Relaxed structures: KCdI3

Hydrostatic pressure was applied to KCdI3. The atoms and the lattice relaxed at each pressure.

KCdI3 (Pm-3m), at 2 GPa, relaxed in r2SCAN (VASP):
{"group": "Pm-3m", "cell": {"a": 5.794}, "sites": [["Cd", "1b", 0.5, 0.5, 0.5], ["I", "3c", 0, 0.5, 0.5], ["K", "1a", 0, 0, 0]]}

KCdI3 (Pm-3m), at 2 GPa, relaxed in PBEsol (VASP):
{"group": "Pm-3m", "cell": {"a": 5.724}, "sites": [["Cd", "1b", 0.5, 0.5, 0.5], ["I", "3c", 0, 0.5, 0.5], ["K", "1a", 0, 0, 0]]}

KCdI3 (Pm-3m), at 4 GPa, relaxed in r2SCAN (VASP):
{"group": "Pm-3m", "cell": {"a": 5.687}, "sites": [["Cd", "1b", 0.5, 0.5, 0.5], ["I", "3c", 0, 0.5, 0.5], ["K", "1a", 0, 0, 0]]}

KCdI3 (Pm-3m), at 4 GPa, relaxed in PBEsol (VASP):
{"group": "Pm-3m", "cell": {"a": 5.621}, "sites": [["Cd", "1b", 0.5, 0.5, 0.5], ["I", "3c", 0, 0.5, 0.5], ["K", "1a", 0, 0, 0]]}

KCdI3 (Pm-3m), at 6 GPa, relaxed in r2SCAN (VASP):
{"group": "Pm-3m", "cell": {"a": 5.602}, "sites": [["Cd", "1b", 0.5, 0.5, 0.5], ["I", "3c", 0, 0.5, 0.5], ["K", "1a", 0, 0, 0]]}

KCdI3 (Pm-3m), at 6 GPa, relaxed in PBEsol (VASP):
{"group": "Pm-3m", "cell": {"a": 5.539}, "sites": [["Cd", "1b", 0.5, 0.5, 0.5], ["I", "3c", 0, 0.5, 0.5], ["K", "1a", 0, 0, 0]]}

KCdI3 (Pm-3m), at 8 GPa, relaxed in r2SCAN (VASP):
{"group": "Pm-3m", "cell": {"a": 5.532}, "sites": [["Cd", "1b", 0.5, 0.5, 0.5], ["I", "3c", 0, 0.5, 0.5], ["K", "1a", 0, 0, 0]]}

KCdI3 (Pm-3m), at 8 GPa, relaxed in PBEsol (VASP):
{"group": "Pm-3m", "cell": {"a": 5.471}, "sites": [["Cd", "1b", 0.5, 0.5, 0.5], ["I", "3c", 0, 0.5, 0.5], ["K", "1a", 0, 0, 0]]}
